Relaxed structures: MnAu5In

In MnAu5In, a fraction x of the In atoms was replaced by Al. Every composition used one cell of 14 atoms with 2 of these sites, and the atoms and the lattice relaxed.

MnAu5In (P4/mmm), spin-polarized, relaxed in r2SCAN (VASP):
{"group": "P4/mmm", "cell": {"a": 4.022, "c": 8.272}, "sites": [["Au", "1c", 0.5, 0.5, 0], ["Au", "4i", 0, 0.5, 0.253], ["In", "1d", 0.5, 0.5, 0.5], ["Mn", "1a", 0, 0, 0]]}

Mn2Au10AlIn (I4/mmm), spin-polarized, relaxed in r2SCAN (VASP):
{"group": "I4/mmm", "cell": {"a": 5.927, "c": 14.714}, "sites": [["Al", "2b", 0, 0, 0.5], ["Au", "4e", 0, 0, 0.2447], ["Au", "16m", 0.2424, 0.2424, 0.384], ["In", "2a", 0, 0, 0], ["Mn", "4d", 0, 0.5, 0.25]]}
